Crystal record: Sr2ScTaO6 (R-3)

Sr2ScTaO6 was derived from Pb2BiTaO6 (R-3; itself made from Ba2BiTaO6 by substitution) by replacing Pb by Sr, then replacing Bi by Sc.

We optimised the atoms and lattice with plane-wave PBEsol in VASP, keeping the symmetry. We then ran the hybrid PBE0 (VASP) and r2SCAN (GPAW) on the result. For comparison we relaxed it with the machine-learned potential SevenNet-l3i5.

Computing times, on virtual CPUs of a shared Intel Xeon server
Method | k-points | One run
PBEsol (VASP) | 5×5×5 | not given
r2SCAN (GPAW) | 5×5×5 | 11 min on 2 CPUs
PBE0 (VASP) | 3×3×3 | not given
SevenNet-l3i5 | n/a | under 1 s on 1 CPU
One run is the wall time to compute the 10-atom cell from scratch, at fixed geometry with those k-points, plus any analysis of its bands, orbitals and charges, which differs between methods.

A static permittivity above about 25 can be sensitive to the pseudopotential for Ta. Programs then differ by 10 to 40%, and two that agree can share an error.

{"space_group": "R-3 (No. 148, hexagonal axes)", "abc_angstrom": [5.706, 5.706, 13.844], "angles": [90, 90, 120], "sites": [["O", "18f", 0.1145, 0.3427, 0.0848], ["Ta", "3b", 0, 0, 0.5], ["Sr", "6c", 0, 0, 0.2504], ["Sc", "3a", 0, 0, 0]]}

Sr has 3 O at 2.53 Å; Sc has 6 O at 2.09 Å; Ta has 6 O at 1.99 Å.

Property | Method and value
Band gap (eV) | PBEsol gives 3.46, PBE0 gives 5.84, r2SCAN gives 4.04
Formation energy (eV/atom) | PBEsol gives −3.316, SevenNet-l3i5 gives −3.207
Volume per atom (Å³) | PBEsol gives 13.01, SevenNet-l3i5 gives 13.48
Mean static permittivity | PBEsol gives 46.3
Harmonic-mean electron mass (m_e) | PBEsol gives 0.735
Mean electronic permittivity | PBEsol gives 4.75

In PBEsol the gap is indirect; the valence edge is mainly O p; the conduction edge is mainly Ta d and Sc d.

A sample of this composition has been made, with a cell that fits P21/c (Barnes et al., 2006).

At 0 K, PBEsol finds it unstable, with imaginary vibration at the zone centre (down to 36i cm⁻¹).